Relaxed structures: Sr3CaRu2O9

In Sr3CaRu2O9, one Sr atom in 12 (site 3 of 3) was replaced by Zr or Ba. All runs used one cell of 60 atoms, in which the atoms and the lattice relaxed.

Sr3CaRu2O9 (P21/c), spin-polarized, not the ground state, relaxed in r2SCAN:
{"group": "P2_1/c", "cell": {"a": 14.029, "b": 5.72, "c": 9.87, "beta": 90.02}, "sites": [["Ca", "2a", 0, 0, 0], ["Ca", "2b", 0.5, 0, 0], ["O", "4e", 0.0718, 0.5127, 0.2963], ["O", "4e", 0.0949, 0.1983, 0.5534], ["O", "4e", 0.1175, 0.7319, 0.5756], ["O", "4e", 0.226, 0.2138, 0.2612], ["O", "4e", 0.2498, 0.7148, 0.2846], ["O", "4e", 0.274, 0.0135, 0.5223], ["O", "4e", 0.3844, 0.5135, 0.6543], ["O", "4e", 0.406, 0.2329, 0.8735], ["O", "4e", 0.4289, 0.6974, 0.8962], ["Ru", "4e", 0.1689, 0.5045, 0.1617], ["Ru", "4e", 0.3317, 0.0022, 0.3282], ["Sr", "4e", 0.0878, 0.5331, 0.8326], ["Sr", "4e", 0.2481, 0.0365, 0.9934], ["Sr", "4e", 0.4169, 0.5315, 0.1675]]}

Sr3CaRu2O9 (P21/c), spin-polarized, not the ground state, relaxed in PBEsol:
{"group": "P2_1/c", "cell": {"a": 13.915, "b": 5.692, "c": 9.791, "beta": 90.11}, "sites": [["Ca", "2a", 0, 0, 0], ["Ca", "2b", 0.5, 0, 0], ["O", "4e", 0.0713, 0.5139, 0.2962], ["O", "4e", 0.0943, 0.1966, 0.552], ["O", "4e", 0.1186, 0.7293, 0.5753], ["O", "4e", 0.2254, 0.2142, 0.26], ["O", "4e", 0.2504, 0.7139, 0.2851], ["O", "4e", 0.2743, 0.0143, 0.5212], ["O", "4e", 0.3836, 0.5157, 0.653], ["O", "4e", 0.4058, 0.2305, 0.8719], ["O", "4e", 0.4302, 0.6954, 0.8965], ["Ru", "4e", 0.1699, 0.5044, 0.1622], ["Ru", "4e", 0.3309, 0.002, 0.3286], ["Sr", "4e", 0.0876, 0.5359, 0.833], ["Sr", "4e", 0.2476, 0.0401, 0.993], ["Sr", "4e", 0.4175, 0.5353, 0.1674]]}

Sr3CaRu2O9 (P21/c), spin-polarized, not the ground state, relaxed in r2SCAN0:
{"group": "P2_1/c", "cell": {"a": 13.961, "b": 5.671, "c": 9.808, "beta": 90.03}, "sites": [["Ca", "2a", 0, 0, 0], ["Ca", "2b", 0.5, 0, 0], ["O", "4e", 0.0731, 0.5117, 0.7036], ["O", "4e", 0.0957, 0.1998, 0.4446], ["O", "4e", 0.1166, 0.7352, 0.4237], ["O", "4e", 0.2276, 0.217, 0.7394], ["O", "4e", 0.2497, 0.7176, 0.7179], ["O", "4e", 0.2726, 0.0119, 0.4793], ["O", "4e", 0.385, 0.5116, 0.3438], ["O", "4e", 0.4057, 0.2357, 0.1249], ["O", "4e", 0.4273, 0.6983, 0.1037], ["Ru", "4e", 0.1687, 0.5039, 0.8382], ["Ru", "4e", 0.3319, 0.0021, 0.6716], ["Sr", "4e", 0.0881, 0.5291, 0.168], ["Sr", "4e", 0.2485, 0.032, 0.0065], ["Sr", "4e", 0.416, 0.5277, 0.833]]}

Zr substituting for Sr (site 3 of 3) in Sr3CaRu2O9 (P21/c), 1 in 12, spin-polarized, not the ground state, relaxed in r2SCAN:
60
Lattice="-0.0099 5.7489 0.0105 -0.0407 0.0181 9.7997 13.8962 -0.0243 -0.0488" pbc="T T T"
Ca 13.889 0.05 -0.025
O 1.293 1.908 0.141
Sr 10.422 5.528 0.094
O 3.873 2.769 0.231
O 1.638 4.349 0.431
O 7.931 1.728 0.91
O 8.22 4.401 1.172
Ru 2.35 2.899 1.524
O 5.346 5.663 1.498
Ru 9.269 2.881 1.63
Sr 12.617 2.675 1.658
Sr 5.867 3.085 1.661
O 12.942 0.093 2.002
O 10.406 1.249 2.125
O 10.716 4.12 2.349
O 3.045 1.209 2.475
O 3.397 4.127 2.735
O 0.945 2.946 2.825
Ru 4.554 0.004 3.179
Sr 8.066 0.184 3.198
Ru 11.544 0.015 3.314
O 8.437 2.794 3.311
Sr 1.165 5.481 3.32
O 5.59 1.532 3.652
O 5.911 4.622 3.902
O 12.236 1.529 4.213
O 12.581 4.577 4.393
Sr 3.399 2.614 4.739
O 10.059 5.645 4.654
Ca 6.892 2.868 4.895
Sr 10.343 3.062 4.896
Ca -0.025 2.867 4.99
O 3.736 0.121 5.16
O 1.188 1.033 5.406
O 1.678 4.134 5.632
O 7.988 1.189 5.886
O 8.211 4.252 6.111
O 5.193 2.992 6.365
Sr 5.852 5.543 6.436
Ru 9.338 -0.005 6.537
Sr 12.684 0.204 6.515
Ru 2.263 5.698 6.482
O 10.566 1.621 6.96
O 10.805 4.453 7.164
O 13.438 2.74 7.253
O 2.79 1.806 7.524
O 3.248 4.43 7.813
O 0.863 5.33 7.815
Sr 8.112 2.695 8.11
Ru 4.532 2.869 8.113
O 8.568 0.109 8.249
Ru 11.592 2.867 8.266
Zr 1.338 3.268 8.284
O 5.497 1.273 8.431
O 5.937 3.977 8.715
O 12.17 1.357 9.172
O 12.51 4.078 9.36
O 10.068 2.993 9.514
Ca 6.893 0.012 9.716
Sr 3.413 0.276 9.741

Ba substituting for Sr (site 3 of 3) in Sr3CaRu2O9 (P21/c), 1 in 12, spin-polarized, not the ground state, relaxed in r2SCAN:
60
Lattice="0.0038 5.7182 -0.0036 0.0042 -0.0061 9.8898 14.0869 0.0094 0.0152" pbc="T T T"
Ca 7.055 0.009 0.035
Sr 10.59 5.527 0.063
O 3.839 2.759 0.211
O 1.353 1.637 0.64
O 1.646 4.367 0.765
O 8.047 1.737 1.065
O 8.378 4.393 1.272
O 5.414 5.652 1.529
Ru 2.385 2.871 1.627
Sr 12.844 2.679 1.673
Ru 9.416 2.878 1.721
Sr 5.852 3.028 1.658
O 13.06 0.071 2.009
O 10.574 1.236 2.136
O 10.906 4.091 2.366
O 3.213 1.246 2.631
O 3.53 4.095 2.805
O 1.017 2.943 2.938
Ru 4.688 0.016 3.257
Ru 11.706 0.032 3.346
Sr 8.227 0.181 3.315
Sr 1.247 5.562 3.261
O 8.703 2.789 3.445
O 5.742 1.524 3.707
O 6.052 4.579 3.906
O 12.447 1.541 4.184
O 12.752 4.596 4.411
O 10.247 5.656 4.744
Sr 3.53 2.679 4.888
Ca 0.003 2.869 4.923
Ca 7.059 2.866 4.948
Sr 10.619 3.074 5.034
O 3.885 0.061 5.161
O 1.394 1.193 5.478
O 1.648 4.235 5.633
O 8.029 1.119 5.978
O 8.38 4.185 6.201
O 5.459 2.947 6.493
Ru 2.404 5.699 6.52
Sr 12.808 0.192 6.599
Sr 5.867 5.563 6.628
Ru 9.398 5.707 6.657
O 12.953 2.805 6.887
O 10.518 1.641 7.105
O 10.881 4.516 7.337
O 3.305 1.556 7.511
O 3.527 4.459 7.726
O 1.032 5.708 7.851
Sr 8.202 2.684 8.244
Ru 4.703 2.845 8.201
Ba 1.197 2.941 8.212
Ru 11.67 2.839 8.293
O 8.652 0.068 8.376
O 5.778 1.363 8.676
O 6.022 4.018 8.891
O 12.456 1.338 9.116
O 12.721 3.999 9.355
O 10.219 2.925 9.682
Sr 3.514 0.159 9.828
Ca 14.087 5.695 9.892

Ba substituting for Sr (site 3 of 3) in Sr3CaRu2O9 (P21/c), 1 in 12, spin-polarized, not the ground state, relaxed in PBEsol (doubtful):
60
Lattice="0.005 5.6876 -0.0085 -0.0013 -0.0147 9.8072 13.9735 0.0121 0.0073" pbc="T T T"
Ca 6.991 0.009 0.029
Ca 13.964 5.673 -0.002
Sr 10.508 5.478 0.054
O 3.772 2.774 0.164
O 1.329 1.641 0.602
O 1.639 4.367 0.753
O 7.966 1.73 1.054
O 8.298 4.376 1.267
O 5.353 5.61 1.486
Sr 12.752 2.648 1.649
Ru 2.393 2.856 1.593
Sr 5.823 3.034 1.64
Ru 9.347 2.862 1.7
O 12.97 0.08 1.998
O 10.491 1.227 2.098
O 10.833 4.067 2.33
O 3.177 1.226 2.578
O 3.518 4.058 2.782
O 1.022 2.926 2.899
Ru 4.642 0.016 3.229
Sr 1.244 5.512 3.244
Ru 11.604 0.033 3.314
Sr 8.152 0.2 3.28
O 8.646 2.763 3.427
O 5.695 1.535 3.649
O 6.024 4.563 3.866
O 12.339 1.543 4.158
O 12.655 4.571 4.38
O 10.149 5.613 4.69
Sr 3.502 2.65 4.834
Ca 6.995 2.849 4.906
Ca 0.018 2.851 4.878
Sr 10.544 3.077 4.988
O 3.872 0.075 5.101
O 1.392 1.178 5.439
O 1.656 4.216 5.582
O 7.941 1.101 5.917
O 8.303 4.148 6.159
O 5.407 2.927 6.444
Sr 12.705 0.206 6.533
Ru 2.412 5.674 6.501
Sr 5.836 5.511 6.558
Ru 9.323 5.675 6.592
O 12.859 2.779 6.821
O 10.424 1.633 7.02
O 10.804 4.493 7.268
O 3.29 1.522 7.434
O 3.49 4.407 7.629
O 1.012 5.671 7.796
Ru 4.621 2.824 8.148
Ba 1.164 2.925 8.137
Sr 8.111 2.645 8.166
Ru 11.56 2.817 8.213
O 8.578 0.077 8.313
O 5.716 1.345 8.602
O 5.964 3.977 8.823
O 12.331 1.306 9.037
O 12.623 3.956 9.287
O 10.11 2.911 9.587
Sr 3.458 0.152 9.751

Ba substituting for Sr (site 3 of 3) in Sr3CaRu2O9 (P21/c), 1 in 12, spin-polarized, not the ground state, relaxed in r2SCAN0:
60
Lattice="0.0035 5.6726 -0.0028 0.0075 -0.0048 9.827 14.0187 0.0086 0.0198" pbc="T T T"
Ca 7.02 0.008 0.036
Sr 10.533 5.508 0.066
O 3.797 2.747 0.195
O 1.355 1.616 0.658
O 1.622 4.312 0.768
O 8.031 1.716 1.06
O 8.341 4.341 1.25
O 5.396 5.621 1.538
Ru 2.371 2.845 1.619
Sr 5.812 2.979 1.644
Sr 12.777 2.68 1.673
Ru 9.368 2.854 1.711
O 12.979 0.063 1.999
O 10.525 1.24 2.152
O 10.831 4.076 2.363
O 3.223 1.256 2.608
O 3.511 4.08 2.763
O 1.035 2.912 2.926
Ru 4.67 0.015 3.239
Sr 1.248 5.54 3.235
Ru 11.655 0.027 3.328
Sr 8.203 0.157 3.301
O 8.652 2.778 3.408
O 5.712 1.493 3.703
O 6.002 4.535 3.88
O 12.403 1.509 4.155
O 12.682 4.549 4.368
O 10.22 5.622 4.737
Sr 3.518 2.683 4.859
Ca 0.005 2.845 4.894
Ca 7.026 2.843 4.918
Sr 10.563 3.023 5.005
O 3.848 0.048 5.113
O 1.402 1.192 5.464
O 1.628 4.221 5.606
O 8.015 1.116 5.943
O 8.345 4.168 6.148
O 5.445 2.915 6.471
Ru 2.393 5.655 6.48
Sr 12.74 0.168 6.567
Sr 5.828 5.542 6.585
Ru 9.351 5.662 6.616
O 12.876 2.788 6.848
O 10.473 1.613 7.09
O 10.806 4.461 7.302
O 3.314 1.533 7.456
O 3.51 4.411 7.653
O 1.051 5.666 7.805
Sr 8.176 2.686 8.201
Ru 4.683 2.823 8.151
Ru 11.62 2.821 8.243
Ba 1.197 2.903 8.16
O 8.602 0.057 8.307
O 5.749 1.372 8.639
O 5.968 3.995 8.837
O 12.411 1.347 9.056
O 12.654 3.977 9.278
O 10.194 2.892 9.642
Sr 3.503 0.135 9.767
Ca 14.021 5.652 9.834
